Crystal record: Ag9Sn5 (P3m1)

Ag9Sn5 was modelled from Ag9In5 (P3m1; itself made from Ag by substitution) by replacing In by Sn.

VASP relaxed the cell in PBEsol, with PBE PAW potentials (Ag, Sn_d), a 450 eV cutoff, Gaussian smearing of 0.1 eV. A copy was also relaxed with the machine-learned potential PET-OMAD-S.

Computing times, on virtual CPUs of a shared server
Method | k-points | One run
PBEsol (VASP) | 11×11×1 | 2.6 min on 4 CPUs
PET-OMAD-S | n/a | under 1 s on 1 CPU
One run is the wall time to compute the 14-atom cell from scratch, at fixed geometry with those k-points, plus any analysis of its bands, orbitals and charges, which differs between methods.

A machine-learned potential finds that this structure, once disturbed, distorts and gains at least 19 meV per atom. The density of states is a broadened average over interpolated bands, and can be 20% or more from the value at the Fermi level itself.

The crystal is trigonal (P3m1). Its primitive cell in fractional coordinates:
a, b, c = 3.088, 3.088, 34.131 Å; α, β, γ = 90°, 90°, 120°
Ag 0.6667 0.3333 0.0203
Ag 0 0 0.2521
Ag 0.6667 0.3333 0.3164
Ag 0 0 0.3807
Ag 0 0 0.6991
Ag 0.6667 0.3333 0.7634
Ag 0 0 0.8277
Ag 0.6667 0.3333 0.8919
Ag 0 0 0.9561
Sn 0 0 0.091
Sn 0.6667 0.3333 0.1814
Sn 0.6667 0.3333 0.4516
Sn 0 0 0.5399
Sn 0.6667 0.3333 0.6283

Property | Method and value
Formation energy (eV/atom) | PBEsol gives 0.090, PET-OMAD-S gives 0.089
Volume per atom (Å³) | PBEsol gives 20.13, PET-OMAD-S gives 20.09
Density of states within 0.4 eV of E_F (states/eV per atom) | PBEsol gives 0.36

It has no band gap in PBEsol.

At 0 K, PET-OMAD-S finds a vibration that is very soft or unstable. In PBEsol it is unstable against its elements.